Relaxed structures: FeHgO

In FeHgO, the spins of the Fe atoms were started parallel, alternating in sign from one plane of Fe to the next, or absent. Indices refer to the conventional cell of the ordered crystal (P-1). The atoms, the lattice and the sizes of the moments relaxed in each state.

FeHgO (started in C2/m), spins alternating (010) planes, relaxed in PBEsol (VASP) (doubtful: the cells may differ in a second way, such as a distortion that only some of them made, so their differences needn't come from the stated change):
{"group": "P-1", "cell": {"a": 3.618, "b": 5.137, "c": 5.728, "alpha": 107.47, "beta": 90.05, "gamma": 110.58}, "sites": [["Fe", "2i", 0.1343, 0.2684, 0.954], ["Hg", "2i", 0.1263, 0.2521, 0.4263], ["O", "2i", 0.3525, 0.7052, 0.0429]]}

FeHgO (started in C2/m), spins alternating (010) planes, relaxed in r2SCAN (VASP) (doubtful: the cells may differ in a second way, such as a distortion that only some of them made, so their differences needn't come from the stated change):
{"group": "P-1", "cell": {"a": 3.684, "b": 5.551, "c": 5.94, "alpha": 109.87, "beta": 90.02, "gamma": 109.36}, "sites": [["Fe", "2i", 0.1384, 0.2764, 0.9349], ["Hg", "2i", 0.1257, 0.2506, 0.419], ["O", "2i", 0.3506, 0.7015, 0.0615]]}

FeHgO (started in C2/m), no spin, relaxed in PBEsol (VASP):
{"group": "P-1", "cell": {"a": 3.513, "b": 4.454, "c": 6.913, "alpha": 76.8, "beta": 89.98, "gamma": 66.79}, "sites": [["Fe", "2i", 0.11, 0.7801, 0.449], ["Hg", "2i", 0.1302, 0.7408, 0.8756], ["O", "2i", 0.3496, 0.3008, 0.5568]]}

FeHgO (started in C2/m), no spin, relaxed in r2SCAN (VASP):
{"group": "P-1", "cell": {"a": 3.546, "b": 4.41, "c": 7.221, "alpha": 76.6, "beta": 89.94, "gamma": 66.3}, "sites": [["Fe", "2i", 0.1079, 0.7839, 0.4481], ["Hg", "2i", 0.1337, 0.7348, 0.8684], ["O", "2i", 0.3479, 0.3046, 0.5576]]}
